Trigonal InGa7Te3Se5 from first principles

The starting structure is that of GaSe (P6_3/mmc), with 1/8 of the Ga replaced by In and 3/8 of the Se replaced by Te in one ordered arrangement.

The geometry is from PBE+D3(BJ) (GPAW, 550 eV cutoff) under symmetry constraints. Single-point runs followed with the hybrid PBE0@PBE (GPAW). Values from the machine-learned potential PET-MAD-S 1.6+D3(BJ) follow a separate relaxation.

Computing times, on virtual CPUs of a shared server
Method | k-points | One run
PBE+D3(BJ) (GPAW) | 8×8×1 | 2 min on 4 CPUs
PBE0@PBE (GPAW) | 5×5×1 | 2.2 min on 4 CPUs
PET-MAD-S 1.6+D3(BJ) | n/a | under 1 s on 1 CPU
One run is the wall time to compute the 16-atom cell from scratch, at fixed geometry with those k-points, plus any analysis of its bands, orbitals and charges, which differs between methods.

Spin-orbit coupling is left out of the properties listed below, though the crystal holds Te.

The crystal is trigonal (P3m1). Its primitive cell in fractional coordinates:
a, b, c = 3.924, 3.924, 32.635 Å; α, β, γ = 90°, 90°, 120°
Ga 0.3333 0.6667 0.0907
Ga 0.6667 0.3333 0.3301
Ga 0.6667 0.3333 0.4052
Ga 0.3333 0.6667 0.166
Ga 0.6667 0.3333 0.8408
Ga 0.6667 0.3333 0.9156
Ga 0.3333 0.6667 0.6659
Se 0.3333 0.6667 0.2959
Se 0.6667 0.3333 0.0564
Se 0.6667 0.3333 0.2001
Se 0.6667 0.3333 0.5444
Se 0.6667 0.3333 0.7003
In 0.3333 0.6667 0.5856
Te 0.3333 0.6667 0.4466
Te 0.3333 0.6667 0.7993
Te 0.3333 0.6667 0.957

At 0 K, PBE+D3(BJ) finds no imaginary vibration at the zone centre.

Property | PBE+D3(BJ) | PBE0@PBE | PET-MAD-S 1.6+D3(BJ)
Band gap (eV) | 0.27 | 1.45 | n/a
Formation energy (eV/atom) | −0.437 | n/a | −0.566
Volume per atom (Å³) | 27.20 | n/a | 27.19
Bulk modulus (GPa) | n/a | n/a | 29

The PBE+D3(BJ) gap is so narrow that the bands may be crossed or inverted.